Orthorhombic Y2TaP3O from first principles

Y2TaP3O was built from La2TaN3O (Immm) by replacing La by Y, then replacing N by P.

Method
The geometry is from r2SCAN (our DFT code, 500 eV cutoff) under symmetry constraints. Values from the hybrid HSE06 (our DFT code), PBEsol (our DFT code) and the machine-learned potential SevenNet-0 follow a separate relaxation.

Computing times, on virtual CPUs of a shared AMD EPYC server
Method | k-points | One run
r2SCAN (our DFT code) | 9×9×9 | 63 s on 1 CPU
r2SCAN (VASP) | 9×9×9 | not given
PBEsol (our DFT code) | 9×9×9 | 42 s on 1 CPU
LAK (VASP) | 9×9×9 | not given
MVS (VASP) | 9×9×9 | not given
HSE06 (our DFT code) | 9×9×9 | 50 s on 8 CPUs
SevenNet-0 | n/a | under 1 s on 1 CPU
One run is the wall time to compute the 7-atom cell from scratch, at fixed geometry with those k-points, plus any analysis of its bands, orbitals and charges, which differs between methods.

A machine-learned potential finds that this structure, once disturbed, distorts and gains at least 54 meV per atom. The formation energy's elemental references include orthorhombic P. HSE06 tends to make a metal's bands too wide and its moments too large, so a GGA is often nearer to measurement. The density of states is a broadened average over interpolated bands, and can be 20% or more from the value at the Fermi level itself.

Structure
Orthorhombic, Immm (No. 71), with a = 3.899 Å, b = 4.748 Å, c = 14.970 Å
P 2d (0, 1/2, 0), 4i (0, 0, 0.1703)
O 2b (1/2, 0, 0)
Y 4i (0, 0, 0.3528)
Ta 2a (0, 0, 0)

Stability
At 0 K, PBEsol finds it unstable, with imaginary vibration at the zone centre (down to 111i cm⁻¹).

Properties
Property | Method and value
Formation energy (eV/atom) | r2SCAN gives −1.574, HSE06 gives −1.510, PBEsol gives −1.409, SevenNet-0 gives −1.415
Volume per atom (Å³) | r2SCAN gives 19.79, HSE06 gives 19.68, PBEsol gives 19.29, SevenNet-0 gives 20.26
Bulk modulus (GPa) | HSE06 gives 121, PBEsol gives 119, SevenNet-0 gives 107
Density of states at E_F (states/eV per atom) | r2SCAN gives 0.08, HSE06 gives 0.04, PBEsol gives 0.14
Shear modulus (GPa) | HSE06 gives 58, PBEsol gives 48, SevenNet-0 gives 36
Debye temperature from elasticity (K) | HSE06 gives 394, PBEsol gives 361, SevenNet-0 gives 315

It has no band gap in r2SCAN, and the states at the Fermi level are mainly P p and Ta d. It has none in HSE06 either.